Pd2In (Fd-3m)

Pd2In was built from Ni2In (Fd-3m) by replacing Ni by Pd.

Method
We optimised the atoms and lattice with plane-wave r2SCAN in VASP, keeping the symmetry. We then ran the hybrid HSE06 (VASP) on the result. For comparison we relaxed it with PBEsol (VASP) and the machine-learned potential MACE-MPA-0.

Computing times, on virtual CPUs of a shared Intel Xeon server
Method | k-points | One run
r2SCAN (VASP) | 10×10×10 | not given
r2SCAN (GPAW) | 10×10×10 | 2.9 min on 8 CPUs
PBEsol (VASP) | 10×10×10 | not given
TPSS (VASP) | 10×10×10 | not given
OFR2 (VASP) | 10×10×10 | not given
HSE06 (VASP) | 8×8×8 | not given
N12-SX (VASP) | 8×8×8 | not given
MACE-MPA-0 | n/a | under 1 s on 1 CPU
PBEsol+DMFT (w2dynamics) | 14×14×14 | not given
One run is the wall time to compute the 6-atom cell from scratch, at fixed geometry with those k-points, plus any analysis of its bands, orbitals and charges, which differs between methods. HSE06 (VASP) takes its exact exchange from every second k-point along each axis. N12-SX (VASP) takes its exact exchange from every second k-point along each axis. DMFT's k-points and times are for primitive cells, which can have fewer atoms, and one run covers its bands and all the iterations of its loop.

A machine-learned potential finds that this structure, once disturbed, distorts and gains at least 288 meV per atom. HSE06 tends to make a metal's bands too wide and its moments too large, so a GGA is often nearer to measurement. The density of states is a broadened average over interpolated bands, and can be 20% or more from the value at the Fermi level itself.

Structure
The crystal is cubic, Fd-3m (No. 227, origin choice 1), with a = 7.514 Å. Its sites are Pd 16c (0.125, 0.125, 0.125); In 8b (0, 0, 1/2).

Properties
Property | r2SCAN | HSE06 | PBEsol | MACE-MPA-0
Formation energy (eV/atom) | −0.222 | n/a | −0.207 | −0.234
Volume per atom (Å³) | 17.68 | n/a | 17.23 | 18.23
Bulk modulus (GPa) | n/a | n/a | 137 | 104
Density of states at E_F (states/eV per atom) | 0.69 | 0.50 | 0.72 | n/a
Shear modulus (GPa) | n/a | n/a | 22 | 22
Debye temperature from elasticity (K) | n/a | n/a | 187 | 192
Highest phonon at Γ (cm⁻¹) | n/a | n/a | 301 | 264

It has no band gap in r2SCAN, and the states at the Fermi level are mainly Pd d. It has none in HSE06 or N12-SX either. Dynamical mean-field theory (PBEsol+DMFT in w2dynamics; U = 5.1 eV and J = 0.7 eV on Pd d) describes the paramagnet at 600 K. Such results depend on U and J. The paramagnet is a Fermi liquid. It has a mass enhancement of 1.1 and no large unscreened d moment.

Stability
At 0 K, PBEsol finds it unstable, with imaginary vibration at the zone centre (down to 69i cm⁻¹).